Computed properties of CaAu4In2 (I4/mmm)

This crystal was modelled from CaAu4Ag2 (I4/mmm) by replacing Ag by In.

r2SCAN: meta-GGA DFT (VASP), gave the structure
PBEsol: plane-wave DFT (VASP), relaxed for itself
PET-OMAD-S: machine-learned potential, relaxed for itself

Computing times, on virtual CPUs of a shared Intel Xeon server
Method | k-points | One run
r2SCAN (VASP) | 9×9×9 | 5 min on 2 CPUs
PBEsol (VASP) | 9×9×9 | 3.1 min on 1 CPU
PET-OMAD-S | n/a | under 1 s on 1 CPU
One run is the wall time to compute the 7-atom cell from scratch, at fixed geometry with those k-points, plus any analysis of its bands, orbitals and charges, which differs between methods.

The density of states is a broadened average over interpolated bands, and can be 20% or more from the value at the Fermi level itself.

The crystal is tetragonal (I4/mmm). Its primitive cell in POSCAR format:
CaAu4In2
1.0
-3.5538 3.5538 2.876
3.5538 -3.5538 2.876
3.5538 3.5538 -2.876
Ca In Au
1 2 4
Direct
0 0 0
0.75 0.25 0.5
0.25 0.75 0.5
0.3024 0.3024 0.6048
0.6976 0.6976 0.3952
0.3024 0.6976 0
0.6976 0.3024 0

Property | Method and value
Formation energy (eV/atom) | r2SCAN gives −0.475, PBEsol gives −0.428, PET-OMAD-S gives −0.419
Volume per atom (Å³) | r2SCAN gives 20.76, PBEsol gives 20.20, PET-OMAD-S gives 20.16
Bulk modulus (GPa) | PET-OMAD-S gives 92
Density of states at E_F (states/eV per atom) | r2SCAN gives 0.26, PBEsol gives 0.29

It has no band gap in r2SCAN.

At 0 K, PET-OMAD-S finds no imaginary vibration in a supercell of 56 atoms.